Computed properties of VMoS2Se2 (R3m)

VMoS2Se2 was derived from WMoS2Te2 (R3m; itself made from WS2 by substitution) by replacing W by V, then replacing Te by Se.

How was it computed?
VASP relaxed the cell in r2SCAN+D3(BJ), with PBE PAW potentials (S, V_sv, Se, Mo_sv), a 500 eV cutoff, Gaussian smearing of 0.1 eV. That geometry also served for BEEF-vdW (VASP). A copy was also relaxed with rev-vdW-DF2 (VASP).

Computing times, on virtual CPUs of a shared Intel Xeon server
Method | k-points | One run
r2SCAN+D3(BJ) (VASP) | 14×14×3 | not given
rev-vdW-DF2 (VASP) | 14×14×3 | not given
BEEF-vdW (VASP) | 14×14×3 | not given
HSE06+D3(BJ) (VASP) | 8×8×2 | not given
PBEsol+DMFT (w2dynamics) | 12×12×12 | 10 min on 8 CPUs
One run is the wall time to compute the 6-atom cell from scratch, at fixed geometry with those k-points, plus any analysis of its bands, orbitals and charges, which differs between methods. DMFT's k-points and times are for primitive cells, which can have fewer atoms, and one run covers its bands and all the iterations of its loop.

r2SCAN+D3(BJ) tends to overstate a metal's moments. The formation energy's elemental references include the S8 molecule. BEEF-vdW is a GGA with nonlocal correlation for dispersion forces, fitted with surface chemistry in mind. The density of states is a broadened average over interpolated bands, and can be 20% or more from the value at the Fermi level itself. The spins were started parallel, and another order may lie lower.

Where are the atoms?
data_VMoS2Se2
_symmetry_space_group_name_H-M 'R3m'
_symmetry_Int_Tables_number 160
_cell_length_a 3.243
_cell_length_b 3.243
_cell_length_c 37.38
_cell_angle_alpha 90
_cell_angle_beta 90
_cell_angle_gamma 120
loop_
_atom_site_label
_atom_site_fract_x
_atom_site_fract_y
_atom_site_fract_z
S1 0 0 0.2906
S2 0 0 0.8776
Mo1 0 0 0.5038
Se1 0 0 0.3723
Se2 0 0 0.7919
V1 0 0 0.9952

What does the calculation predict?
Method | Formation energy (eV/atom) | Spin moment per atom (μB) | Volume per atom (Å³) | Density of states at E_F (states/eV per atom)
r2SCAN+D3(BJ) | −0.931 | 0.15 | 18.91 | 0.16
rev-vdW-DF2 | −0.868 | 0.13 | 18.79 | 0.29
BEEF-vdW | n/a | 0.14 | n/a | 0.23

It has no band gap in r2SCAN+D3(BJ), and the states at the Fermi level are mainly V d. Dynamical mean-field theory (PBEsol+DMFT in w2dynamics; U = 4.9 eV and J = 0.64 eV on V d; a static U of 3 eV on S p and 3 eV on Se p) describes the paramagnet at 600 K. Such results depend on U and J, and some true Mott insulators stay metals. The paramagnet is a metal whose quasiparticles are damped, so its mass enhancement is rough. It has a mass enhancement of 1.5 and no large unscreened d moment.